Relaxed structures: Nb2O5

The amount of Ru in Nb2O5 was varied, by putting it in place of one Nb atom in cells of 28 and 14 atoms. In each cell the atoms and the lattice relaxed.

Ru substituting for Nb in Nb2O5 (C2/m), 12.5% Ru, spin-polarized, relaxed in r2SCAN (VASP):
28
Lattice="-6.3671 1.9175 -3.9519 6.4741 -1.9176 -3.937 0.0568 -7.659 -3.9445" pbc="T T T"
O 2.077 -7.654 -9.809
Ru -1.851 -3.827 -8.047
O 4.168 -7.648 -7.894
O -2.224 -5.756 -7.9
O 2.456 -5.745 -7.876
O -3.882 -3.822 -7.903
O 0.056 -3.829 -7.931
Nb -4.401 -5.762 -7.654
Nb 1.901 -3.835 -7.668
Nb 1.999 -7.659 -7.644
O -1.83 -3.819 -5.98
O -1.825 -0.008 -5.978
O 2.014 -7.664 -5.863
O 4.529 -5.749 -5.887
O 1.951 -3.835 -5.874
O -4.403 -1.92 -5.889
Nb -1.834 -3.814 -4.191
Nb 4.627 -1.918 -4.188
Nb -1.814 -0.011 -4.195
O 4.151 -3.821 -3.96
O 0.065 -0.058 -3.955
O 0.087 -7.599 -3.946
O 0.043 -3.829 -3.908
O -2.33 -1.922 -3.948
O 2.443 -1.924 -3.939
O -4.009 -0.002 -3.94
Nb 1.942 -3.811 -3.723
O -1.867 0.013 -2.033

Ru substituting for Nb in Nb2O5 (C2/m), 12.5% Ru, spin-polarized, relaxed in PBEsol (Quantum ESPRESSO):
28
Lattice="-6.3577 1.9176 -3.929 6.4574 -1.9175 -3.9027 0.0538 -7.6569 -3.9158" pbc="T T T"
O 2.069 -7.651 -9.733
Ru -1.855 -3.825 -7.971
O -3.873 -3.82 -7.851
O 0.041 -3.826 -7.863
O 4.151 -7.648 -7.831
O -2.219 -5.748 -7.847
O 2.439 -5.744 -7.818
Nb 1.992 -7.658 -7.609
Nb -4.394 -5.758 -7.624
Nb 1.894 -3.834 -7.635
O -1.842 -3.818 -5.938
O -1.831 -0.009 -5.939
O 2.012 -7.661 -5.817
O 4.524 -5.746 -5.848
O 1.953 -3.836 -5.827
O -4.403 -1.922 -5.847
Nb -1.841 -3.814 -4.13
Nb 4.608 -1.919 -4.131
Nb -1.822 -0.01 -4.144
O 0.084 -7.591 -3.918
O 0.042 -3.828 -3.887
O 4.148 -3.826 -3.927
O -2.337 -1.918 -3.92
O 2.437 -1.926 -3.91
O 0.06 -0.066 -3.926
O -4.006 0.002 -3.918
Nb 1.938 -3.812 -3.719
O -1.871 0.017 -2.022
